Orthorhombic Ca4Nb4Sn3Ge from first principles

This crystal was built from CaNbGe (I4/mmm) by replacing 75% of the Ge by Sn in an ordered pattern.

How was it computed?
We optimised the atoms and lattice with plane-wave r2SCAN in our DFT code, keeping the symmetry. We then ran the hybrid HSE06 (our DFT code) on the result. For comparison we relaxed it with PBEsol (our DFT code) and the machine-learned potential PET-MAD-S 1.6.

Computing times, on virtual CPUs of a shared AMD EPYC server
Method | k-points | One run
r2SCAN (our DFT code) | 6×6×6 | 3.4 min on 1 CPU
r2SCAN (GPAW) | 6×6×6 | not given
PBEsol (our DFT code) | 6×6×6 | 1.9 min on 1 CPU
HISS (our DFT code) | 6×6×6 | 1.8 min on 12 CPUs
HSE06 (our DFT code) | 6×6×6 | 97 s on 12 CPUs
PET-MAD-S 1.6 | n/a | under 1 s on 1 CPU
One run is the wall time to compute the 12-atom cell from scratch, at fixed geometry with those k-points, plus any analysis of its bands, orbitals and charges, which differs between methods.

HSE06 tends to make a metal's bands too wide and its moments too large, so a GGA is often nearer to measurement. The density of states is a broadened average over interpolated bands, and can be 20% or more from the value at the Fermi level itself.

Where are the atoms?
The crystal is orthorhombic (Amm2). Its primitive cell in extended XYZ format, in Å:
12
Lattice="-4.1679 4.1679 0 -4.166 -4.166 0 2.083 2.083 8.3709" pbc="T T T"
Ca 0 0 2.965
Ca -4.167 0.001 2.922
Ca -2.084 2.084 5.48
Ca -2.083 -2.083 5.502
Ge 0 0 6.4
Sn -4.167 0.001 6.3
Sn -2.084 2.084 2.006
Sn -2.083 -2.083 2.078
Nb -2.158 4.165 8.329
Nb -2.01 0.003 8.329
Nb -0.003 2.01 8.329
Nb -4.165 2.158 8.329

What does the calculation predict?
Formation energy (eV/atom): r2SCAN gives −0.395, PBEsol gives −0.366, PET-MAD-S 1.6 gives −0.412
Volume per atom (Å³): r2SCAN gives 24.22, PBEsol gives 23.33, PET-MAD-S 1.6 gives 24.30
Bulk modulus (GPa): PET-MAD-S 1.6 gives 66
Density of states within 0.4 eV of E_F (states/eV per atom): r2SCAN gives 0.58, HSE06 gives 0.47, PBEsol gives 0.61

It has no band gap in r2SCAN. It has none in HISS or HSE06 either.

What is known of its stability?
At 0 K, PET-MAD-S 1.6 finds no imaginary vibration in a supercell of 48 atoms. Its r2SCAN energy of mixing from CaNbGe and CaNbSn in the I4/mmm structure is +7 meV/atom.